Zr4GeSn3 (P-43m)

This crystal was modelled from Si4GeSn3 (P-43m; itself made from GeSi7 by substitution) by replacing Si by Zr.

How was it computed?
We optimised the atoms and lattice with plane-wave r2SCAN in our DFT code, keeping the symmetry. We then ran PBEsol+SOC (VASP) on the result. For comparison we relaxed it with the hybrid HSE06 (our DFT code) and PBEsol (our DFT code).

Computing times, on virtual CPUs of a shared AMD EPYC server
Method | k-points | One run
r2SCAN (our DFT code) | 6×6×6 | 45 s on 1 CPU
PBEsol (our DFT code) | 6×6×6 | 27 s on 1 CPU
PBEsol+SOC (VASP) | 6×6×6 | not given
SCAN (VASP) | 6×6×6 | not given
TM (VASP) | 6×6×6 | not given
HSE06 (our DFT code) | 5×5×5 | 45 s on 6 CPUs
One run is the wall time to compute the 8-atom cell from scratch, at fixed geometry with those k-points, plus any analysis of its bands, orbitals and charges, which differs between methods.

A machine-learned potential finds that this structure, once disturbed, distorts and gains at least 1004 meV per atom. The density of states is a broadened average over interpolated bands, and can be 20% or more from the value at the Fermi level itself.

What does the calculation predict?
Property | r2SCAN | HSE06 | PBEsol | PBEsol+SOC
Band gap (eV) | 0.06 | 0.22 | 0.00 | 0.00
Formation energy (eV/atom) | 0.410 | 0.500 | 0.564 | n/a
Volume per atom (Å³) | 33.69 | 33.60 | 32.39 | n/a
Density of states at E_F (states/eV per atom) | n/a | n/a | 0.54 | 0.49
Highest phonon at Γ (cm⁻¹) | 214 | 212 | 229 | n/a

What is known of its stability?
At 0 K, r2SCAN finds no imaginary vibration at the zone centre, though PBEsol finds it unstable, with imaginary vibration at the zone centre (down to 42i cm⁻¹). In r2SCAN it is unstable against its elements.

Where are the atoms?
The crystal is cubic (P-43m). Its primitive cell in POSCAR format:
Zr4GeSn3
1.0
6.4592 0 0
0 6.4592 0
0 0 6.4592
Zr Ge Sn
4 1 3
Direct
0.2362 0.2362 0.2362
0.7638 0.2362 0.7638
0.7638 0.7638 0.2362
0.2362 0.7638 0.7638
0 0 0
0 0.5 0.5
0.5 0.5 0
0.5 0 0.5